Relaxed structures from a DFT study of As on C's site in Si2CN4 (Aea2)

They can include metastable forms and reference structures, such as a clean host or a free molecule. Learned potentials proposed many of the starting structures, and made any amorphous part.

A periodic cell (AsC11N48Si24, charge -3), relaxed in r2SCAN:
84
Lattice="10.9346 0 0 5.4673 -6.963 -7.2743 5.4673 6.963 -7.2743" pbc="T T T"
C 16.355 0.041 -14.303
N 19.279 -1.235 -12.017
C 19.084 -0.052 -11.981
N 18.837 1.121 -11.871
C 13.644 0.003 -11.788
N 13.499 1.203 -11.808
N 13.791 -1.197 -11.695
Si 8.738 4.308 -9.766
Si 7.806 -4.227 -9.733
Si 13.137 -4.2 -9.679
Si 15.926 -2.878 -9.673
Si 10.418 -2.795 -9.721
Si 16.984 2.804 -9.69
Si 11.415 2.877 -9.719
Si 14.207 4.082 -9.671
C 10.917 0.039 -9.516
C 16.506 -0.045 -9.457
N 11.004 1.241 -9.532
N 10.832 -1.163 -9.44
N 16.201 -1.213 -9.42
N 16.819 1.122 -9.446
N 17.181 -3.809 -8.957
N 11.644 -3.742 -8.931
N 14.399 -3.261 -8.939
N 8.909 -3.093 -8.94
N 12.939 3.156 -8.945
N 7.504 3.329 -8.93
N 15.673 3.598 -8.933
N 10.219 3.821 -8.925
Si 6.004 -4.155 -7.25
Si 11.469 -4.112 -7.268
Si 14.236 -2.864 -7.268
Si 8.751 -2.767 -7.268
Si 13.067 2.766 -7.273
Si 7.669 2.851 -7.275
Si 10.358 4.183 -7.26
N 8.299 1.267 -7.183
Si 15.887 4.011 -7.241
N 13.706 -1.263 -7.092
C 13.502 -0.078 -7.102
C 8.329 0.065 -7.091
N 13.245 1.098 -7.079
As 6.427 6.789 -7.134
N 5.486 -5.69 -6.958
N 11.009 -5.722 -7.005
N 8.399 -1.134 -6.962
N 16.114 5.614 -7.037
N 10.772 5.805 -6.975
N 13.003 -3.835 -6.527
N 7.551 -3.736 -6.514
N 10.28 -3.114 -6.51
N 15.765 -3.041 -6.527
N 6.138 2.946 -6.49
N 11.573 3.201 -6.516
N 14.354 3.583 -6.515
N 8.84 3.859 -6.484
Si 14.223 4.097 -4.886
Si 13.144 -4.196 -4.848
Si 7.652 -4.113 -4.848
Si 10.412 -2.811 -4.82
Si 4.911 -2.681 -4.814
Si 5.923 2.613 -4.765
Si 11.464 2.852 -4.832
Si 8.682 4.134 -4.791
C 10.941 0.013 -4.576
N 11.091 1.208 -4.585
N 10.775 -1.183 -4.524
N 5.128 -1.122 -4.383
N 5.414 1.164 -4.24
N 11.623 -3.801 -4.1
N 6.16 -3.703 -4.101
N 3.428 -3.293 -4.106
N 8.899 -3.191 -4.085
N 7.503 3.092 -4.082
N 12.957 3.235 -4.106
N 4.809 3.85 -4.123
N 10.227 3.785 -4.082
C 4.796 0.052 -3.914
C 3.529 0.106 -2.856
N 3.089 1.292 -2.517
N 3.012 -1.027 -2.413
N 8.401 -1.242 -2.152
C 8.188 -0.057 -2.142
N 7.963 1.128 -2.082

A periodic cell (AsC23N96Si48, charge +1), relaxed in r2SCAN:
168
Lattice="0 -13.9259 0 0 0 -14.5487 10.9346 -6.963 -7.2743" pbc="T T T"
N 10.778 -19.426 -21.501
N 10.219 -16.89 -21.05
Si 7.666 -18.094 -19.388
Si 8.746 -9.798 -19.395
Si 10.369 -16.695 -19.343
N 8.345 -8.178 -19.164
C 8.208 -6.981 -19.169
N 8.069 -5.785 -19.123
C 10.931 -13.918 -18.986
N 10.735 -15.104 -18.942
N 7.523 -10.769 -18.65
N 10.267 -10.135 -18.652
N 8.86 -17.108 -18.632
Si 8.708 -16.77 -16.952
Si 7.68 -11.134 -16.972
Si 4.938 -9.826 -16.972
Si 10.404 -9.778 -16.968
Si 5.997 -4.192 -16.966
N 8.315 -15.155 -16.658
C 8.18 -13.958 -16.715
N 8.04 -12.761 -16.71
N 5.242 -8.195 -16.677
N 10.717 -8.145 -16.698
C 5.432 -7.004 -16.721
N 5.612 -5.813 -16.703
N 7.509 -17.763 -16.215
N 10.232 -17.12 -16.221
N 6.168 -10.769 -16.218
N 3.436 -10.261 -16.22
N 8.896 -10.168 -16.221
N 4.794 -3.201 -16.215
Si 10.391 -16.744 -14.551
Si 3.276 -9.806 -14.562
Si 7.665 -18.095 -14.535
Si 4.945 -16.748 -14.541
Si 6.01 -11.117 -14.537
Si 0.481 -10.898 -14.534
Si 8.741 -9.794 -14.548
Si 2.257 -4.169 -14.545
N 2.896 -8.173 -14.385
C 2.821 -6.971 -14.404
N 2.757 -5.768 -14.376
N 5.322 -15.127 -14.29
N 10.765 -15.119 -14.294
C 5.48 -13.933 -14.305
N 5.631 -12.737 -14.262
N 8.364 -8.172 -14.281
C 8.204 -6.978 -14.292
N 8.046 -5.784 -14.236
N 0.152 -1.444 -14.234
N 6.149 -17.725 -13.791
N 8.875 -17.102 -13.804
N 7.524 -10.756 -13.787
N 2.017 -10.702 -13.795
N 4.779 -10.151 -13.797
N 10.257 -10.144 -13.795
N 0.71 -3.98 -13.776
N 3.421 -3.155 -13.786
Si 8.712 -16.724 -12.139
Si 2.182 -11.081 -12.122
Si 7.677 -11.088 -12.106
Si 4.929 -9.767 -12.125
Si 10.425 -9.78 -12.126
Si 0.56 -4.177 -12.069
Si 5.983 -4.131 -12.113
Si 3.269 -2.787 -12.112
N 8.328 -15.099 -11.886
C 2.723 -13.901 -11.897
C 8.203 -13.9 -11.87
N 2.568 -12.706 -11.905
N 5.306 -8.14 -11.876
C 10.933 -6.963 -11.883
C 5.446 -6.942 -11.879
N 2.879 -15.094 -11.84
N 8.082 -12.7 -11.791
N 10.853 -8.166 -11.842
N 5.588 -5.747 -11.819
N 0.191 -5.768 -11.674
N 7.505 -17.698 -11.373
N 10.232 -17.079 -11.384
N 0.663 -10.737 -11.378
N 6.154 -10.724 -11.373
N 3.409 -10.12 -11.375
N 8.895 -10.087 -11.37
N 2.07 -3.77 -11.359
N 4.786 -3.135 -11.367
Si 7.631 -18.06 -9.703
Si 4.935 -16.696 -9.691
Si 10.341 -16.704 -9.717
Si 0.528 -11.102 -9.697
Si 5.994 -11.06 -9.697
Si 3.252 -9.751 -9.698
Si 8.784 -9.765 -9.689
Si 2.223 -4.114 -9.68
C -0.001 -13.923 -9.46
C 8.272 -6.947 -9.457
N 7.91 -5.807 -9.486
N 5.319 -15.074 -9.429
N 10.55 -15.06 -9.434
C 5.499 -13.882 -9.445
N 0.217 -12.738 -9.437
N 5.69 -12.692 -9.399
N 2.894 -8.124 -9.438
C 2.751 -6.927 -9.445
N 2.614 -5.73 -9.393
N 8.715 -8.08 -9.333
N 6.14 -17.684 -8.94
N 8.875 -17.157 -8.931
N 2.035 -10.715 -8.947
N 7.496 -10.625 -8.947
N 10.25 -10.276 -8.939
N 4.763 -10.118 -8.943
N 0.699 -3.764 -8.947
N 3.423 -3.124 -8.94
Si 8.673 -16.705 -7.272
Si 2.19 -11.092 -7.274
Si 7.658 -11.072 -7.288
Si 10.448 -9.973 -7.263
Si 4.921 -9.769 -7.263
Si 0.542 -4.144 -7.278
Si 5.99 -4.137 -7.267
Si 3.268 -2.792 -7.26
N 8.168 -15.108 -7.104
C 8.112 -13.904 -7.127
N 8.046 -12.701 -7.105
C 0 -6.963 -7.051
N 2.887 -15.103 -6.96
C 2.728 -13.909 -7.019
N 2.568 -12.715 -7.012
N 5.298 -8.148 -6.99
C 5.454 -6.953 -7.031
N 0.169 -5.769 -7.022
N 5.619 -5.76 -7.013
N 7.512 -17.722 -6.513
N 0.674 -10.744 -6.519
N 6.154 -10.733 -6.523
N 8.912 -10.167 -6.521
N 3.408 -10.131 -6.513
N 2.057 -3.785 -6.53
N 4.784 -3.164 -6.517
Si 0.506 -11.108 -4.851
Si 6.004 -11.119 -4.853
Si 2.221 -4.163 -4.864
Si 4.951 -16.755 -4.84
Si 3.254 -9.801 -4.832
C 5.487 -13.944 -4.609
N 0.079 -12.723 -4.567
N 5.623 -12.746 -4.606
C 2.73 -6.988 -4.596
N 2.605 -5.789 -4.613
N 5.351 -15.141 -4.549
N 2.85 -8.188 -4.516
N 6.146 -17.753 -4.095
N 2.038 -10.802 -4.093
N 4.777 -10.164 -4.099
N 0.701 -3.808 -4.109
N 3.429 -3.188 -4.1
Si 2.145 -11.119 -2.411
Si 0.59 -4.175 -2.44
Si 3.304 -2.822 -2.431
N 3.03 -15.071 -2.221
C 2.658 -13.935 -2.182
C 0 -6.957 -2.186
N 0.384 -5.817 -2.146
N 2.203 -12.806 -2.047
N 0.681 -10.6 -1.663
N 2.057 -3.718 -1.656
As 0.005 -13.914 -0.494

A periodic cell (AsC23N96Si48, charge -1), relaxed in r2SCAN:
168
Lattice="0 -13.9259 0 0 0 -14.5487 10.9346 -6.963 -7.2743" pbc="T T T"
N 10.771 -8.289 -21.307
N 10.252 -16.958 -21.096
Si 7.671 -18.13 -19.398
Si 10.377 -16.717 -19.406
Si 8.741 -9.825 -19.429
C 8.174 -7.019 -19.159
C 10.933 -13.925 -19.061
N 8.321 -8.214 -19.148
N 7.984 -5.829 -19.088
N 10.645 -15.094 -19.022
N 8.88 -17.151 -18.651
N 7.51 -10.777 -18.653
N 10.238 -10.205 -18.653
Si 8.724 -16.766 -16.985
Si 7.677 -11.122 -16.982
Si 4.955 -9.778 -16.988
Si 10.402 -9.788 -16.999
Si 5.989 -4.144 -16.975
N 10.762 -8.155 -16.755
N 8.337 -15.141 -16.721
C 8.193 -13.945 -16.742
N 8.046 -12.748 -16.7
N 5.361 -8.159 -16.741
C 5.483 -6.96 -16.748
N 5.607 -5.763 -16.692
N 7.502 -17.718 -16.222
N 10.238 -17.117 -16.228
N 6.163 -10.755 -16.231
N 8.894 -10.15 -16.228
N 3.439 -10.099 -16.241
N 4.777 -3.165 -16.23
Si 4.927 -16.721 -14.555
Si 10.394 -16.748 -14.558
Si 6.002 -11.092 -14.553
Si 8.74 -9.78 -14.556
Si 3.291 -9.727 -14.565
Si 2.215 -4.114 -14.55
Si 7.656 -18.067 -14.548
Si 0.527 -11.062 -14.518
C 2.87 -6.891 -14.356
N 5.352 -15.107 -14.302
N 10.771 -15.119 -14.304
C 5.488 -13.91 -14.319
N 5.636 -12.715 -14.276
N 8.368 -8.153 -14.296
N 3.008 -8.085 -14.333
C 8.199 -6.959 -14.317
N 8.031 -5.766 -14.275
N 2.765 -5.692 -14.323
N 0.169 -12.595 -14.032
N 6.138 -17.702 -13.806
N 8.879 -17.099 -13.804
N 7.522 -10.746 -13.808
N 2.056 -10.619 -13.804
N 4.798 -10.114 -13.808
N 10.254 -10.136 -13.802
N 0.678 -3.928 -13.818
N 3.404 -3.095 -13.803
Si 2.193 -11.058 -12.158
Si 8.728 -16.745 -12.125
Si 7.665 -11.103 -12.132
Si 4.936 -9.768 -12.129
Si 10.399 -9.783 -12.121
Si 0.556 -4.171 -12.129
Si 5.982 -4.13 -12.131
Si 3.259 -2.753 -12.122
N 8.356 -15.119 -11.868
C 2.76 -13.864 -11.887
C 8.194 -13.925 -11.898
N 2.623 -12.668 -11.888
N 8.031 -12.731 -11.87
N 10.768 -8.155 -11.861
N 5.335 -8.147 -11.858
C 5.471 -6.95 -11.889
N 5.611 -5.754 -11.858
N 2.939 -15.056 -11.804
N 0.286 -5.793 -11.741
N 7.503 -17.708 -11.386
N 10.243 -17.103 -11.381
N 0.695 -10.682 -11.381
N 6.15 -10.745 -11.385
N 3.422 -10.107 -11.379
N 8.885 -10.149 -11.379
N 2.053 -3.735 -11.375
N 4.779 -3.153 -11.38
Si 7.664 -18.093 -9.714
Si 10.402 -16.754 -9.697
Si 4.942 -16.742 -9.701
Si 0.532 -11.098 -9.726
Si 5.978 -11.109 -9.713
Si 3.258 -9.764 -9.708
Si 8.719 -9.816 -9.693
Si 2.208 -4.121 -9.709
C 5.449 -13.926 -9.471
C 10.931 -13.926 -9.474
N 0.173 -12.731 -9.483
N 5.572 -12.728 -9.463
N 8.259 -8.204 -9.455
C 8.128 -7.007 -9.508
C 2.741 -6.942 -9.465
N 7.986 -5.81 -9.504
C 0 0.001 -9.518
N 5.325 -15.123 -9.417
N 10.717 -15.112 -9.448
N 2.888 -8.138 -9.422
N 2.596 -5.746 -9.443
N 6.154 -17.722 -8.957
N 8.892 -17.154 -8.956
N 7.495 -10.794 -8.964
N 2.04 -10.736 -8.955
N 10.225 -10.171 -8.951
N 4.771 -10.131 -8.956
N 0.694 -3.769 -8.951
N 3.429 -3.168 -8.947
As 10.933 -20.885 -7.846
Si 8.716 -16.771 -7.282
Si 7.645 -11.158 -7.287
Si 2.193 -11.104 -7.283
Si 4.933 -9.794 -7.279
Si 6.003 -4.163 -7.281
Si 0.539 -4.138 -7.281
Si 3.276 -2.818 -7.273
Si 10.407 -9.821 -7.242
N 8.163 -15.191 -7.074
C 8.066 -13.991 -7.084
C -0.001 -6.961 -7.057
N 2.901 -15.119 -7.001
C 2.734 -13.926 -7.043
N 7.938 -12.797 -7.037
N 2.566 -12.732 -7.024
N 5.301 -8.17 -7.001
C 5.446 -6.975 -7.044
N 0.162 -5.767 -7.025
N 5.582 -5.778 -7.028
N 7.526 -17.785 -6.53
N 6.135 -10.774 -6.534
N 0.678 -10.749 -6.53
N 8.875 -10.257 -6.528
N 3.412 -10.138 -6.535
N 2.053 -3.785 -6.526
N 4.792 -3.183 -6.531
Si 4.948 -16.755 -4.854
Si 5.998 -11.118 -4.855
Si 3.269 -9.781 -4.859
Si 0.534 -11.103 -4.849
Si 2.204 -4.139 -4.848
N 5.32 -15.131 -4.584
C 0.001 -13.925 -4.613
C 5.463 -13.935 -4.614
N 0.169 -12.731 -4.59
N 5.602 -12.739 -4.581
N 2.906 -8.152 -4.596
C 2.742 -6.959 -4.623
N 2.58 -5.765 -4.592
N 6.153 -17.731 -4.105
N 2.047 -10.733 -4.108
N 4.783 -10.142 -4.112
N 0.688 -3.785 -4.104
N 3.427 -3.174 -4.109
Si 2.213 -11.072 -2.423
Si 0.53 -4.135 -2.419
Si 3.266 -2.795 -2.436
N 2.943 -15.08 -2.211
C 2.802 -13.884 -2.234
N 2.672 -12.686 -2.199
N 0.21 -5.776 -2.172
N 0.708 -10.716 -1.68
N 2.041 -3.739 -1.678

A periodic cell (AsC23N96Si48, charge -3), relaxed in r2SCAN:
168
Lattice="0 -13.9259 0 0 0 -14.5487 10.9346 -6.963 -7.2743" pbc="T T T"
N 10.288 -17.064 -21.103
Si 7.643 -18.178 -19.383
Si 10.393 -16.793 -19.423
Si 8.66 -9.928 -19.414
N 8.267 -8.29 -19.165
C 8.115 -7.093 -19.164
N 10.706 -15.163 -19.067
N 7.929 -5.899 -19.074
N 8.9 -17.225 -18.658
N 10.203 -10.246 -18.658
N 7.454 -10.893 -18.636
Si 8.721 -16.801 -17.002
Si 7.613 -11.179 -16.964
Si 4.928 -9.751 -16.989
Si 10.359 -9.835 -17.002
Si 5.959 -4.113 -16.982
N 8.38 -15.163 -16.779
N 10.704 -8.19 -16.777
C 10.911 -7.002 -16.785
C 8.162 -13.979 -16.723
N 5.371 -8.141 -16.671
C 5.475 -6.941 -16.73
N 5.59 -5.742 -16.716
N 7.972 -12.795 -16.584
N 7.494 -17.728 -16.221
N 10.231 -17.158 -16.23
N 6.129 -10.735 -16.211
N 8.863 -10.208 -16.228
N 3.414 -10.045 -16.228
N 4.76 -3.162 -16.207
Si 7.637 -18.085 -14.55
Si 10.383 -16.783 -14.556
Si 4.918 -16.707 -14.555
Si 0.568 -11.166 -14.565
Si 8.713 -9.821 -14.56
Si 3.26 -9.707 -14.562
Si 2.219 -4.07 -14.579
Si 5.954 -11.084 -14.548
C 2.827 -6.876 -14.352
N 2.756 -5.674 -14.403
N 5.359 -15.098 -14.254
N 10.734 -15.142 -14.317
As 0.894 -14.205 -14.348
C 5.441 -13.895 -14.292
C 10.913 -13.949 -14.344
N 8.355 -8.181 -14.322
C 8.166 -6.99 -14.332
N 7.977 -5.799 -14.283
N 0.072 -12.69 -14.239
N 5.552 -12.696 -14.241
N 2.919 -8.075 -14.236
N 6.134 -17.695 -13.793
N 8.875 -17.145 -13.792
N 7.487 -10.766 -13.799
N 2.072 -10.673 -13.794
N 10.222 -10.175 -13.795
N 4.779 -10.076 -13.792
N 0.687 -3.904 -13.806
N 3.406 -3.093 -13.768
Si 8.734 -16.8 -12.106
Si 2.212 -11.082 -12.145
Si 7.629 -11.149 -12.13
Si 4.925 -9.771 -12.112
Si 10.369 -9.821 -12.107
Si 0.538 -4.2 -12.13
Si 5.988 -4.145 -12.125
Si 3.267 -2.781 -12.088
N 8.344 -15.171 -11.86
C 8.156 -13.982 -11.902
N 7.961 -12.792 -11.89
N 2.661 -12.695 -11.851
N 10.684 -8.181 -11.862
C 5.46 -6.966 -11.871
C 10.909 -6.995 -11.891
N 5.582 -5.769 -11.896
C 2.81 -13.89 -11.814
N 5.338 -8.163 -11.782
C 0.015 -7.02 -11.83
N 0.271 -5.84 -11.788
N 2.975 -15.083 -11.696
N 7.507 -17.762 -11.364
N 10.247 -17.15 -11.374
N 0.699 -10.762 -11.379
N 6.121 -10.775 -11.375
N 8.858 -10.223 -11.37
N 3.412 -10.107 -11.358
N 2.037 -3.755 -11.36
N 4.782 -3.191 -11.349
Si 7.678 -18.164 -9.687
Si 4.955 -16.786 -9.667
Si 10.459 -16.828 -9.686
Si 0.531 -11.14 -9.714
Si 5.946 -11.144 -9.701
Si 8.7 -9.905 -9.676
Si 3.251 -9.783 -9.679
Si 2.197 -4.131 -9.69
C 5.428 -13.966 -9.468
N 0.184 -12.777 -9.458
N 5.499 -12.763 -9.503
N 8.313 -8.272 -9.466
C 8.157 -7.079 -9.483
N 7.96 -5.888 -9.486
N 5.351 -15.167 -9.386
N 10.717 -15.16 -9.438
N 2.874 -8.156 -9.391
C 2.72 -6.961 -9.449
N 2.565 -5.766 -9.448
N 8.929 -17.234 -8.95
N 6.165 -17.767 -8.928
N 2.032 -10.762 -8.947
N 7.45 -10.844 -8.933
N 10.177 -10.349 -8.941
N 4.76 -10.157 -8.934
N 0.676 -3.783 -8.95
N 3.432 -3.2 -8.926
Si 8.744 -16.875 -7.272
Si 7.575 -11.265 -7.252
Si 2.194 -11.114 -7.266
Si 10.336 -9.901 -7.259
Si 0.525 -4.152 -7.276
Si 4.944 -9.841 -7.239
Si 5.979 -4.181 -7.236
Si 3.283 -2.826 -7.245
C 8.05 -14.101 -7.094
N 7.87 -12.914 -7.124
N 8.223 -15.29 -7.037
N 2.854 -15.13 -7.04
C 2.726 -13.932 -7.043
N 2.573 -12.737 -7.014
N 10.454 -8.285 -7.035
N 5.376 -8.213 -7.006
C 5.444 -7.007 -7.028
N 0.155 -5.793 -7.047
N 5.499 -5.799 -7.002
N 7.531 -17.865 -6.522
N 6.076 -10.893 -6.484
N 0.669 -10.773 -6.535
N 8.841 -10.405 -6.497
N 3.398 -10.129 -6.536
N 2.035 -3.792 -6.532
N 4.804 -3.143 -6.504
Si 4.92 -16.637 -4.79
Si 5.864 -11.304 -4.764
Si 0.55 -11.132 -4.846
Si 3.259 -9.787 -4.848
Si 2.187 -4.161 -4.849
C 2.661 -6.987 -4.66
N 2.469 -5.803 -4.653
N 0.173 -12.769 -4.615
N 2.827 -8.176 -4.619
N 5.15 -15.071 -4.388
N 5.338 -12.771 -4.325
N 6.157 -17.692 -4.103
N 2.036 -10.735 -4.126
N 4.793 -10.043 -4.124
N 0.662 -3.811 -4.104
N 3.418 -3.282 -4.109
C 4.777 -13.893 -3.947
C 3.536 -13.833 -2.85
N 3.112 -12.648 -2.492
Si 2.347 -11.214 -2.465
Si 3.276 -2.657 -2.493
N 3.029 -14.957 -2.387
Si 0.569 -4.175 -2.417
C 0.093 -7.029 -2.193
N 0.406 -5.86 -2.176
N 0.781 -10.801 -1.711
N 2.033 -3.633 -1.679

A periodic cell (AsC23N96Si48, charge -2, atomic moments summing to 0.6 μB), relaxed in r2SCAN:
168
Lattice="0 -13.9259 0 0 0 -14.5487 10.9346 -6.963 -7.2743" pbc="T T T"
N 10.88 -8.289 -21.308
N 10.245 -16.903 -21.099
C 8.501 -6.962 -19.462
Si 7.704 -18.189 -19.4
Si 10.358 -16.693 -19.402
Si 8.749 -9.751 -19.435
N 8.36 -8.171 -19.087
N 8.043 -5.843 -19.065
N 10.629 -15.075 -18.989
N 8.861 -17.116 -18.656
N 7.519 -10.758 -18.666
N 10.242 -10.217 -18.651
Si 8.714 -16.75 -16.992
Si 7.68 -11.097 -16.999
Si 4.941 -9.78 -16.987
Si 10.406 -9.782 -17.009
Si 5.998 -4.159 -16.992
N 10.81 -8.156 -16.75
N 8.334 -15.123 -16.696
C 8.194 -13.926 -16.737
N 8.05 -12.728 -16.708
N 5.316 -8.159 -16.719
C 5.471 -6.965 -16.738
N 5.604 -5.769 -16.675
N 7.501 -17.709 -16.225
N 10.229 -17.104 -16.228
N 6.163 -10.744 -16.235
N 3.425 -10.125 -16.235
N 8.899 -10.139 -16.23
N 4.781 -3.173 -16.241
Si 7.658 -18.062 -14.557
Si 4.929 -16.728 -14.568
Si 10.391 -16.742 -14.56
Si 6.006 -11.092 -14.56
Si 8.746 -9.775 -14.563
Si 3.277 -9.739 -14.562
Si 2.211 -4.121 -14.556
Si 0.492 -11.093 -14.486
C 2.871 -6.899 -14.358
N 5.356 -15.112 -14.313
N 10.776 -15.114 -14.296
C 5.495 -13.915 -14.331
N 5.647 -12.72 -14.287
N 3.004 -8.094 -14.325
N 8.377 -8.147 -14.289
C 8.209 -6.954 -14.317
N 8.043 -5.76 -14.276
N 2.772 -5.7 -14.335
N 0.219 -12.597 -13.954
N 6.14 -17.706 -13.812
N 8.878 -17.094 -13.805
N 7.522 -10.733 -13.809
N 2.039 -10.616 -13.8
N 4.792 -10.129 -13.81
N 10.257 -10.137 -13.803
N 0.677 -3.937 -13.827
N 3.409 -3.107 -13.812
Si 2.168 -11.063 -12.16
Si 8.729 -16.74 -12.128
Si 7.666 -11.095 -12.133
Si 4.928 -9.772 -12.134
Si 10.405 -9.787 -12.122
Si 0.558 -4.159 -12.136
Si 5.987 -4.127 -12.136
Si 3.266 -2.746 -12.135
N 8.362 -15.111 -11.869
C 2.759 -13.86 -11.886
C 8.194 -13.919 -11.901
N 8.026 -12.726 -11.875
N 10.77 -8.156 -11.866
N 5.319 -8.146 -11.868
C 5.467 -6.95 -11.901
C 10.931 -6.962 -11.893
N 5.617 -5.755 -11.874
N 2.986 -15.044 -11.825
N 2.587 -12.67 -11.847
C 0.016 -6.952 -11.782
N 0.345 -5.795 -11.763
N 7.5 -17.691 -11.391
N 10.238 -17.106 -11.376
N 0.68 -10.664 -11.378
N 6.15 -10.737 -11.386
N 8.893 -10.155 -11.379
N 3.414 -10.111 -11.386
N 2.058 -3.716 -11.381
N 4.779 -3.161 -11.384
Si 7.664 -18.085 -9.721
Si 10.402 -16.761 -9.686
Si 4.943 -16.743 -9.706
Si 0.516 -11.088 -9.729
Si 5.985 -11.102 -9.711
Si 3.253 -9.768 -9.714
Si 8.733 -9.808 -9.689
Si 2.21 -4.113 -9.718
N 7.983 -5.803 -9.569
N 10.737 -15.118 -9.454
C 0.004 -13.92 -9.521
C 5.452 -13.923 -9.481
C 10.926 -13.927 -9.479
N 0.151 -12.722 -9.487
N 5.585 -12.725 -9.467
N 8.274 -8.194 -9.495
C 8.145 -6.997 -9.541
C 2.744 -6.939 -9.479
N 2.6 -5.742 -9.458
N 5.319 -15.119 -9.434
N 2.892 -8.136 -9.438
N 6.155 -17.718 -8.96
N 8.885 -17.146 -8.957
N 7.498 -10.777 -8.963
N 2.03 -10.73 -8.959
N 4.766 -10.136 -8.958
N 0.699 -3.771 -8.956
N 10.236 -10.157 -8.945
N 3.431 -3.164 -8.949
Si 8.702 -16.757 -7.28
Si 2.186 -11.097 -7.287
Si 7.648 -11.144 -7.281
Si 4.928 -9.789 -7.278
Si 6.009 -4.16 -7.28
Si 0.542 -4.132 -7.287
Si 3.283 -2.814 -7.274
Si 10.416 -9.781 -7.225
N 8.111 -15.187 -7.099
C 8.037 -13.985 -7.099
C 0.004 -6.957 -7.052
C 5.439 -6.969 -7.054
N 2.896 -15.113 -7.01
C 2.73 -13.92 -7.048
N 7.925 -12.789 -7.048
N 2.563 -12.726 -7.025
N 5.309 -8.167 -7.017
N 0.167 -5.762 -7.022
N 5.545 -5.769 -7.046
As 9.894 -6.835 -6.84
N 7.529 -17.788 -6.539
N 6.128 -10.767 -6.536
N 0.675 -10.744 -6.529
N 8.876 -10.252 -6.534
N 3.404 -10.137 -6.532
N 2.057 -3.779 -6.531
N 4.8 -3.17 -6.533
Si 4.963 -16.76 -4.851
Si 6.008 -11.108 -4.853
Si 3.26 -9.788 -4.851
Si 2.209 -4.137 -4.852
Si 0.526 -11.101 -4.848
N 5.326 -15.13 -4.579
C 5.474 -13.933 -4.609
N 0.157 -12.731 -4.597
N 5.617 -12.737 -4.579
N 2.893 -8.156 -4.592
C 2.737 -6.962 -4.622
N 2.578 -5.767 -4.598
N 6.164 -17.747 -4.118
N 2.036 -10.74 -4.096
N 4.776 -10.146 -4.111
N 0.695 -3.781 -4.104
N 3.432 -3.176 -4.112
Si 2.187 -11.096 -2.404
Si 0.524 -4.131 -2.417
Si 3.265 -2.805 -2.436
N 2.911 -15.105 -2.186
C 2.745 -13.911 -2.2
N 2.61 -12.715 -2.188
N 0.18 -5.774 -2.183
N 0.684 -10.737 -1.659
N 2.047 -3.768 -1.689

A periodic cell (AsC11N48Si24, charge +1), relaxed in r2SCAN:
84
Lattice="10.9346 0 0 5.4673 -6.963 -7.2743 5.4673 6.963 -7.2743" pbc="T T T"
C 16.387 -0.004 -14.273
As 10.878 -0.039 -13.766
N 19.487 -1.13 -12.037
C 13.63 -0.029 -11.874
C 19.169 0.031 -11.895
N 13.379 1.149 -11.949
N 13.829 -1.213 -11.765
N 18.925 1.198 -11.741
Si 13.137 -4.203 -9.678
Si 7.692 -4.097 -9.698
Si 10.438 -2.823 -9.692
Si 15.821 -2.814 -9.706
Si 11.418 2.813 -9.692
Si 16.97 2.786 -9.715
Si 14.17 4.086 -9.69
Si 8.713 4.185 -9.677
C 10.925 -0.004 -9.458
C 16.402 -0.018 -9.457
N 10.835 -1.206 -9.438
N 16.098 -1.181 -9.398
N 16.709 1.144 -9.448
N 11.011 1.198 -9.429
N 11.626 -3.819 -8.931
N 17.119 -3.662 -8.94
N 8.914 -3.155 -8.941
N 14.353 -3.235 -8.926
N 12.94 3.147 -8.943
N 7.5 3.209 -8.928
N 15.667 3.606 -8.941
N 10.228 3.81 -8.935
N 16.394 -5.58 -7.361
N 16.429 5.518 -7.384
Si 11.459 -4.164 -7.251
Si 5.989 -3.969 -7.261
Si 8.753 -2.799 -7.263
Si 14.158 -2.821 -7.264
Si 7.703 2.792 -7.266
Si 13.098 2.78 -7.268
Si 15.876 3.916 -7.267
Si 10.39 4.153 -7.254
C 8.282 0.009 -7.059
C 13.573 -0.036 -7.058
N 8.245 1.212 -7.07
N 11.022 -5.766 -6.962
N 8.327 -1.194 -6.993
N 13.636 -1.239 -7.042
N 13.499 1.166 -7.018
N 10.817 5.758 -6.963
N 7.512 -3.753 -6.517
N 12.995 -3.849 -6.509
N 10.261 -3.156 -6.513
N 15.702 -3.038 -6.502
N 6.157 2.982 -6.5
N 11.595 3.154 -6.515
N 14.353 3.711 -6.519
N 8.86 3.825 -6.51
Si 14.233 4.145 -4.864
Si 7.636 -4.152 -4.85
Si 13.123 -4.133 -4.824
Si 4.914 -2.783 -4.807
Si 10.378 -2.806 -4.833
Si 6.008 2.757 -4.799
Si 11.477 2.82 -4.834
Si 8.723 4.128 -4.827
C 10.939 0.007 -4.562
N 10.687 -1.173 -4.542
C 5.459 -0.008 -4.453
N 11.191 1.187 -4.518
N 5.324 -1.202 -4.435
N 5.592 1.185 -4.386
N 6.118 -3.806 -4.102
N 11.609 -3.765 -4.094
N 3.396 -3.156 -4.082
N 8.871 -3.228 -4.089
N 7.527 3.136 -4.081
N 12.979 3.267 -4.086
N 4.805 3.792 -4.103
N 10.242 3.771 -4.093
C 8.225 -0.055 -2.167
C 2.709 0.039 -2.195
N 2.552 1.235 -2.202
N 2.871 -1.154 -2.133
N 8.413 -1.246 -2.13
N 8.034 1.134 -2.139
